Ba2MnP2O8 (C2/m)

This crystal was built from Ba2CuP2O8 (C2/m) by replacing Cu by Mn.

Structure relaxed by HSE06 in our DFT code. Also run on that structure: PBEsol+SOC (VASP). Relaxed separately: r2SCAN (our DFT code).

Computing times, on virtual CPUs of a shared AMD EPYC server
Method | k-points | One run
HSE06 (our DFT code) | 5×5×4 | 96 s on 6 CPUs
r2SCAN (our DFT code) | 5×5×4 | 2.5 min on 1 CPU
PBEsol+SOC (VASP) | 5×5×4 | not given
r2SCAN+rVV10 (our DFT code) | 5×5×4 | 65 s on 1 CPU
HISS (our DFT code) | 3×3×2 | 1.8 min on 1 CPU
PBEsol+DMFT (w2dynamics) | 8×8×6 | not given
One run is the wall time to compute the 13-atom cell from scratch, at fixed geometry with those k-points, plus any analysis of its bands, orbitals and charges, which differs between methods. DMFT's k-points and times are for primitive cells, which can have fewer atoms, and one run covers its bands and all the iterations of its loop.

The formation energy's elemental references include antiferromagnetic fcc Mn and orthorhombic P. Bulk Ba2MnP2O8 was computed with parallel spins. At its relaxed geometry under PBEsol, the lower of two antiparallel starts ends within 15 meV per magnetic atom, so the true order is left open.

The crystal is monoclinic, C2/m (No. 12), with a = 12.207 Å, b = 5.292 Å, c = 6.893 Å, β = 104.8°. Its sites are O 4i (0.2413, 0, 0.649), 4i (0.5493, 0, 0.322), 8j (0.1297, 0.263, 0.069); P 4i (0.6399, 0, 0.206); Mn 2a (0, 0, 0); Ba 4i (0.3265, 0, 0.287). Mn has 4 O at 2.07 Å; P has 4 O at 1.52 to 1.55 Å.

At 0 K, PBEsol in our DFT code finds no imaginary vibration at the zone centre.

Property | Method and value
Band gap (eV) | HSE06 gives 3.55, r2SCAN gives 1.74, PBEsol+SOC gives 0.77
Formation energy (eV/atom) | HSE06 gives −2.778, r2SCAN gives −2.856
Spin moment per atom (μB) | HSE06 gives 0.38, r2SCAN gives 0.38, PBEsol+SOC gives 0.38
Volume per atom (Å³) | HSE06 gives 16.56, r2SCAN gives 16.47
Harmonic-mean electron mass (m_e) | r2SCAN gives 1.237

PBEsol in our DFT code disagrees on the harmonic-mean electron mass, giving 1.828 m_e. The hybrid HISS in our DFT code disagrees on the band gap, giving 4.50 eV. Dynamical mean-field theory (PBEsol+DMFT in w2dynamics; U = 6.8 eV and J = 0.76 eV on Mn d; a static U of 8 eV on O p and 2 eV on P p) describes the paramagnet at 600 K. Such results depend on U and J, and a gap is typically 0.6 eV off. The paramagnet is an insulator, whose states are 61% Mn d just below the gap and 46% just above. It has a gap of about 4.8 eV and unscreened d moments of up to 4.9 μB.